Computed properties of ZnPt2In (Pmm2)

This crystal was derived from MgPt2In (Pmm2) by replacing Mg by Zn.

Method
Structure relaxed by r2SCAN in our DFT code. Relaxed separately: the hybrid HSE06 (our DFT code), PBEsol (our DFT code) and the machine-learned potential PET-OMat-S.

Computing times, on virtual CPUs of a shared AMD EPYC server
Method | k-points | One run
r2SCAN (our DFT code) | 12×8×8 | 78 s on 1 CPU
PBEsol (our DFT code) | 12×8×8 | 55 s on 1 CPU
SCAN (VASP) | 12×8×8 | not given
HISS (our DFT code) | 10×7×7 | 40 s on 4 CPUs
HSE06 (our DFT code) | 10×7×7 | 41 s on 4 CPUs
PET-OMat-S | n/a | under 1 s on 1 CPU
One run is the wall time to compute the 4-atom cell from scratch, at fixed geometry with those k-points, plus any analysis of its bands, orbitals and charges, which differs between methods.

HSE06 tends to make a metal's bands too wide and its moments too large, so a GGA is often nearer to measurement. The density of states is a broadened average over interpolated bands, and can be 20% or more from the value at the Fermi level itself.

Structure
The crystal is orthorhombic (Pmm2). Its primitive cell in POSCAR format:
ZnPt2In
1.0
2.8992 0 0
0 4.6345 0
0 0 4.7763
Zn In Pt
1 1 2
Direct
0 0 0.9927
0 0.5 0.5689
0.5 0 0.4723
0.5 0.5 0.0636

Properties
Formation energy (eV/atom): r2SCAN gives −0.496, HSE06 gives −0.601, PBEsol gives −0.425, PET-OMat-S gives −0.422
Volume per atom (Å³): r2SCAN gives 16.04, HSE06 gives 16.09, PBEsol gives 15.79, PET-OMat-S gives 16.53
Bulk modulus (GPa): HSE06 gives 166, PBEsol gives 176, PET-OMat-S gives 151
Density of states at E_F (states/eV per atom): r2SCAN gives 0.25, HSE06 gives 0.24, PBEsol gives 0.27
Shear modulus (GPa): HSE06 gives 32, PBEsol gives 32, PET-OMat-S gives 31
Debye temperature from elasticity (K): HSE06 gives 196, PBEsol gives 196, PET-OMat-S gives 196
Highest phonon at Γ (cm⁻¹): r2SCAN gives 191, HSE06 gives 190, PBEsol gives 195, PET-OMat-S gives 182

It has no band gap in r2SCAN, and the states at the Fermi level are mainly Pt d and In p. It has none in HISS or HSE06 either. BLYP in the program VASP disagrees on the volume per atom, giving 17.72 Å³.

Stability
At 0 K, r2SCAN finds no imaginary vibration at the zone centre, though PET-OMat-S finds a vibration that is very soft or unstable.